Computed properties of La2Pb2S3OCl2 (Pm)

La2Pb2S3OCl2 was modelled from LaPbO2Cl (P21/m) by replacing 75% of the O by S in an ordered pattern.

We optimised the atoms and lattice with plane-wave HSE06 in our DFT code, keeping the symmetry. For comparison we relaxed it with r2SCAN (our DFT code) and the machine-learned potential SevenNet-0+D3(BJ).

Computing times, on virtual CPUs of a shared Intel Xeon server
Method | k-points | One run
HSE06 (our DFT code) | 3×4×2 | 7.3 min on 1 CPU
r2SCAN (our DFT code) | 4×6×3 | 2.9 min on 2 CPUs
HSE12 (VASP) | 2×4×2 | not given
SevenNet-0+D3(BJ) | n/a | under 1 s on 1 CPU
One run is the wall time to compute the 10-atom cell from scratch, at fixed geometry with those k-points, plus any analysis of its bands, orbitals and charges, which differs between methods. Semilocal runs correct the energies, forces and stresses of HSE06 (our DFT code) for a coarse k-mesh, and a single run's time leaves them out.

An atom moved by 1.0 Å as the cell relaxed, so its bonds may not be those that it was built with. The cell's proportions changed by 32% as it relaxed. Spin-orbit coupling is left out of the properties listed below, though the crystal holds Pb. The formation energy's elemental references include the S8 molecule. The HSE06 k-mesh is coarse, which can put its gap about 0.05 eV off.

The crystal is monoclinic (Pm). Its primitive cell in POSCAR format:
La2Pb2S3OCl2
1.0
6.9722 0 0.0205
0 4.1416 0
-2.5266 0 10.7324
O S Cl La Pb
1 3 2 2 2
Direct
0.9578 0.75 0.0726
0.8956 0.25 0.8454
0.1186 0.75 0.6411
0.0123 0.25 0.3496
0.5158 0.75 0.1579
0.4286 0.25 0.8939
0.1567 0.75 0.9357
0.7992 0.25 0.0854
0.2513 0.75 0.426
0.8641 0.25 0.5925

Property | HSE06 | r2SCAN | SevenNet-0+D3(BJ)
Band gap (eV) | 2.29 | 1.87 | n/a
Formation energy (eV/atom) | −1.872 | −1.983 | −1.831
Volume per atom (Å³) | 31.01 | 30.59 | 29.29
Bulk modulus (GPa) | n/a | n/a | 20
Harmonic-mean electron mass (m_e) | n/a | 0.450 | n/a

In HSE06 the gap is indirect. r2SCAN+rVV10 in our DFT code has no result, as its relaxation didn't settle in 14 steps.

At 0 K, HSE06 finds no imaginary vibration at the zone centre.